Trigonal GePb6C7 from first principles

GePb6C7 was derived from GeSi6C7 (R3m; itself made from Si by substitution) by replacing Si by Pb.

How was it computed?
We optimised the atoms and lattice with plane-wave rev-vdW-DF2 in VASP, keeping the symmetry.

Computing times, on virtual CPUs of a shared server
Method | k-points | One run
rev-vdW-DF2 (VASP) | 12×12×12 | 4.8 min on 16 CPUs
One run is the wall time to compute the 14-atom cell from scratch, at fixed geometry with those k-points, plus any analysis of its bands, orbitals and charges, which differs between methods.

An atom moved by 0.9 Å as the cell relaxed, so its bonds may not be those that it was built with. A machine-learned potential finds that this structure, once disturbed, distorts and gains at least 303 meV per atom. The density of states is a broadened average over interpolated bands, and can be 20% or more from the value at the Fermi level itself. The formation energy's elemental references include diamond-cubic C.

Where are the atoms?
Trigonal, R3m (No. 160, hexagonal axes), with a = 3.127 Å, c = 88.222 Å
C 3a (0, 0, 0.6430), 3a (0, 0, 0.2369), 3a (0, 0, 0.5480), 3a (0, 0, 0.2211), 3a (0, 0, 0.1162), 3a (0, 0, 0.7871), 3a (0, 0, 0.6579)
Pb 3a (0, 0, 0.9215), 3a (0, 0, 0.8152), 3a (0, 0, 0.5207), 3a (0, 0, 0.3853), 3a (0, 0, 0.0879), 3a (0, 0, 0.3450)
Ge 3a (0, 0, 0.9642)

What does the calculation predict?
Formation energy (eV/atom): rev-vdW-DF2 gives 1.208
Volume per atom (Å³): rev-vdW-DF2 gives 17.79
Density of states within 0.4 eV of E_F (states/eV per atom): rev-vdW-DF2 gives 0.34

It has no band gap in rev-vdW-DF2, and the states at the Fermi level are mainly Pb p and C p.

What is known of its stability?
In rev-vdW-DF2 it is unstable against its elements.